Relaxed structures: Sr2TiSnO6

Hydrostatic pressure was applied to Sr2TiSnO6. The atoms and the lattice relaxed at each pressure.

Sr2TiSnO6 (Fm-3m), at 1.5 GPa, relaxed in PBE (VASP):
{"group": "Fm-3m", "cell": {"a": 8.029}, "sites": [["O", "24e", 0, 0, 0.256], ["Sn", "4a", 0, 0, 0], ["Sr", "8c", 0.25, 0.25, 0.25], ["Ti", "4b", 0, 0, 0.5]]}

Sr2TiSnO6 (Fm-3m), at 3 GPa, relaxed in PBE (VASP):
{"group": "Fm-3m", "cell": {"a": 8.004}, "sites": [["O", "24e", 0, 0, 0.256], ["Sn", "4a", 0, 0, 0], ["Sr", "8c", 0.25, 0.25, 0.25], ["Ti", "4b", 0, 0, 0.5]]}

Sr2TiSnO6 (Fm-3m), at 4.5 GPa, relaxed in PBE (VASP):
{"group": "Fm-3m", "cell": {"a": 7.981}, "sites": [["O", "24e", 0, 0, 0.256], ["Sn", "4a", 0, 0, 0], ["Sr", "8c", 0.25, 0.25, 0.25], ["Ti", "4b", 0, 0, 0.5]]}

Sr2TiSnO6 (Fm-3m), at 6 GPa, relaxed in PBE (VASP):
{"group": "Fm-3m", "cell": {"a": 7.959}, "sites": [["O", "24e", 0, 0, 0.256], ["Sn", "4a", 0, 0, 0], ["Sr", "8c", 0.25, 0.25, 0.25], ["Ti", "4b", 0, 0, 0.5]]}
